Relaxed structures: Pt2GeSi

Shear strain was applied to Pt2GeSi between [010] and [001]. The strain is the decrease of the right angle between them, in hundredths of a radian. Indices refer to the conventional cell of the ordered crystal (P21/m). Only the atoms relaxed in the strained cells.

Pt2GeSi (P21/m), +1.12% shear strain between [010] and [001], relaxed in PBE (VASP):
{"group": "P-1", "cell": {"a": 3.685, "b": 5.735, "c": 6.114, "alpha": 89.65, "beta": 89.36, "gamma": 90.0}, "sites": [["Ge", "2i", 0.2463, 0.1844, 0.4127], ["Pt", "2i", 0.2506, 0.4932, 0.7095], ["Pt", "2i", 0.2522, 0, 0.8183], ["Si", "2i", 0.2516, 0.6847, 0.0823]]}

Pt2GeSi (P21/m), +2.25% shear strain between [010] and [001], relaxed in PBE (VASP):
{"group": "P-1", "cell": {"a": 3.685, "b": 5.735, "c": 6.114, "alpha": 89.65, "beta": 88.71, "gamma": 89.99}, "sites": [["Ge", "2i", 0.2428, 0.1844, 0.4128], ["Pt", "2i", 0.2512, 0.4932, 0.7095], ["Pt", "2i", 0.2543, 0.0001, 0.8183], ["Si", "2i", 0.2531, 0.6847, 0.0823]]}

Pt2GeSi (P21/m), +3.38% shear strain between [010] and [001], relaxed in PBE (VASP):
{"group": "P-1", "cell": {"a": 3.685, "b": 5.735, "c": 6.114, "alpha": 89.65, "beta": 88.06, "gamma": 89.99}, "sites": [["Ge", "2i", 0.2393, 0.1846, 0.4129], ["Pt", "2i", 0.252, 0.4932, 0.7097], ["Pt", "2i", 0.2563, 0.0001, 0.8182], ["Si", "2i", 0.2546, 0.6849, 0.0823]]}
